Relaxed structures: InGa2AlAs4

A uniaxial stress strained InGa2AlAs4 along [0001]. Positive strain is tensile. Indices refer to the conventional cell of the ordered crystal (R3m). The atoms and the rest of the lattice relaxed, so that the only stress is the imposed one.

InGa2AlAs4 (R3m), relaxed in PBE+D4 (CP2K):
{"group": "R3m", "cell": {"a": 4.094, "c": 40.276}, "sites": [["Al", "3a", 0, 0, 0.0026], ["As", "3a", 0, 0, 0.184], ["As", "3a", 0, 0, 0.4363], ["As", "3a", 0, 0, 0.6883], ["As", "3a", 0, 0, 0.942], ["Ga", "3a", 0, 0, 0.4976], ["Ga", "3a", 0, 0, 0.7496], ["In", "3a", 0, 0, 0.2495]]}

InGa2AlAs4 (R3m), -1% uniaxial strain along [0001], relaxed in PBE (VASP):
{"group": "R3m", "cell": {"a": 4.146, "c": 40.234}, "sites": [["Al", "3a", 0, 0, 0.9974], ["As", "3a", 0, 0, 0.0584], ["As", "3a", 0, 0, 0.3118], ["As", "3a", 0, 0, 0.5638], ["As", "3a", 0, 0, 0.8161], ["Ga", "3a", 0, 0, 0.2501], ["Ga", "3a", 0, 0, 0.5022], ["In", "3a", 0, 0, 0.7502]]}

InGa2AlAs4 (R3m), -2% uniaxial strain along [0001], relaxed in PBE (VASP):
{"group": "R3m", "cell": {"a": 4.155, "c": 39.827}, "sites": [["Al", "3a", 0, 0, 0.9972], ["As", "3a", 0, 0, 0.0586], ["As", "3a", 0, 0, 0.312], ["As", "3a", 0, 0, 0.5639], ["As", "3a", 0, 0, 0.8163], ["Ga", "3a", 0, 0, 0.2499], ["Ga", "3a", 0, 0, 0.5021], ["In", "3a", 0, 0, 0.75]]}

InGa2AlAs4 (R3m), -3% uniaxial strain along [0001], relaxed in PBE (VASP):
{"group": "R3m", "cell": {"a": 4.165, "c": 39.421}, "sites": [["Al", "3a", 0, 0, 0.0029], ["As", "3a", 0, 0, 0.1836], ["As", "3a", 0, 0, 0.4359], ["As", "3a", 0, 0, 0.6878], ["As", "3a", 0, 0, 0.9413], ["Ga", "3a", 0, 0, 0.4981], ["Ga", "3a", 0, 0, 0.7502], ["In", "3a", 0, 0, 0.2501]]}

InGa2AlAs4 (R3m), -3% uniaxial strain along [0001], relaxed in PBE+D4 (CP2K):
{"group": "R3m", "cell": {"a": 4.122, "c": 39.063}, "sites": [["Al", "3a", 0, 0, 0.9968], ["As", "3a", 0, 0, 0.0586], ["As", "3a", 0, 0, 0.3121], ["As", "3a", 0, 0, 0.5642], ["As", "3a", 0, 0, 0.8167], ["Ga", "3a", 0, 0, 0.2495], ["Ga", "3a", 0, 0, 0.502], ["In", "3a", 0, 0, 0.7501]]}

InGa2AlAs4 (R3m), -3% uniaxial strain along [0001], other dimensions held, relaxed in PBE (VASP):
{"group": "R3m", "cell": {"a": 4.138, "c": 39.421}, "sites": [["Al", "3a", 0, 0, 0.0029], ["As", "3a", 0, 0, 0.1836], ["As", "3a", 0, 0, 0.436], ["As", "3a", 0, 0, 0.6879], ["As", "3a", 0, 0, 0.9414], ["Ga", "3a", 0, 0, 0.498], ["Ga", "3a", 0, 0, 0.7502], ["In", "3a", 0, 0, 0.25]]}
